Monoclinic MoRh2Al5 from first principles

This crystal was modelled from TiNi2Al5 (Cm; itself made from Al by substitution) by replacing Ni by Rh, then replacing Ti by Mo.

How was it computed?
r2SCAN: meta-GGA DFT, gave the structure
HSE06: hybrid DFT, relaxed for itself
PBEsol: plane-wave DFT, relaxed for itself

Computing times, on virtual CPUs of a shared AMD EPYC server
Method | k-points | One run
r2SCAN | 13×9×13 | 3 min on 2 CPUs
PBEsol | 13×9×13 | 3 min on 1 CPU
HSE06 | 11×7×11 | 99 s on 12 CPUs
One run is the wall time to compute the 8-atom cell from scratch, at fixed geometry with those k-points, plus any analysis of its bands, orbitals and charges, which differs between methods.

HSE06 tends to make a metal's bands too wide and its moments too large, so a GGA is often nearer to measurement. The density of states is a broadened average over interpolated bands, and can be 20% or more from the value at the Fermi level itself.

What does the calculation predict?
Method | Formation energy (eV/atom) | Volume per atom (Å³) | Density of states at E_F (states/eV per atom)
r2SCAN | −0.534 | 14.47 | 0.39
HSE06 | −0.615 | 14.42 | 0.28
PBEsol | −0.489 | 14.40 | 0.42

It has no band gap in r2SCAN, and the states at the Fermi level are mainly Mo d, Al p and Rh d. It has none in HSE06 either.

What is known of its stability?
At 0 K, the machine-learned potential PET-OMAD-S finds no imaginary vibration in a supercell of 64 atoms.

Where are the atoms?
The crystal is monoclinic (Cm). Its primitive cell in JSON:
{"lattice_angstrom": [[0.0, -2.9231, 0.0], [-4.3874, 0.0, -0.0169], [-0.5041, 1.4616, -9.0268]], "species": ["Al", "Al", "Al", "Al", "Al", "Mo", "Rh", "Rh"], "fractional": [[0.4964, 0.6137, 0.9928], [0.2389, 0.6746, 0.4778], [0.3904, 0.1292, 0.7808], [0.7598, 0.1645, 0.5195], [0.1213, 0.3353, 0.2427], [0.8632, 0.6349, 0.7264], [0.9992, 0.1129, 0.9984], [0.6308, 0.835, 0.2616]]}